Relaxed structures: AgCuCd

A uniaxial stress strained AgCuCd along [001]. Positive strain is tensile. Indices refer to the conventional cell of the ordered crystal (Imma). The atoms and the rest of the lattice relaxed, so that the only stress is the imposed one.

AgCuCd (Imma), -1.5% uniaxial strain along [001], relaxed in PBEsol (VASP):
{"group": "Imma", "cell": {"a": 4.99, "b": 5.566, "c": 7.085}, "sites": [["Ag", "4a", 0, 0, 0], ["Cd", "4e", 0, 0.25, 0.3828], ["Cu", "4d", 0.25, 0.25, 0.75]]}

AgCuCd (Imma), -0.75% uniaxial strain along [001], relaxed in PBEsol (VASP):
{"group": "Imma", "cell": {"a": 4.975, "b": 5.544, "c": 7.139}, "sites": [["Ag", "4a", 0, 0, 0], ["Cd", "4e", 0, 0.25, 0.3821], ["Cu", "4d", 0.25, 0.25, 0.75]]}

AgCuCd (Imma), +0.75% uniaxial strain along [001], relaxed in PBEsol (VASP):
{"group": "Imma", "cell": {"a": 4.949, "b": 5.502, "c": 7.246}, "sites": [["Ag", "4a", 0, 0, 0], ["Cd", "4e", 0, 0.25, 0.3808], ["Cu", "4d", 0.25, 0.25, 0.75]]}

AgCuCd (Imma), +1.5% uniaxial strain along [001], relaxed in PBEsol (VASP):
{"group": "Imma", "cell": {"a": 4.936, "b": 5.48, "c": 7.3}, "sites": [["Ag", "4a", 0, 0, 0], ["Cd", "4e", 0, 0.25, 0.38], ["Cu", "4d", 0.25, 0.25, 0.75]]}

AgCuCd (Imma), +1.5% uniaxial strain along [001], other dimensions held, relaxed in PBEsol (VASP):
{"group": "Imma", "cell": {"a": 4.961, "b": 5.523, "c": 7.3}, "sites": [["Ag", "4a", 0, 0, 0], ["Cd", "4e", 0, 0.25, 0.3809], ["Cu", "4d", 0.25, 0.25, 0.75]]}
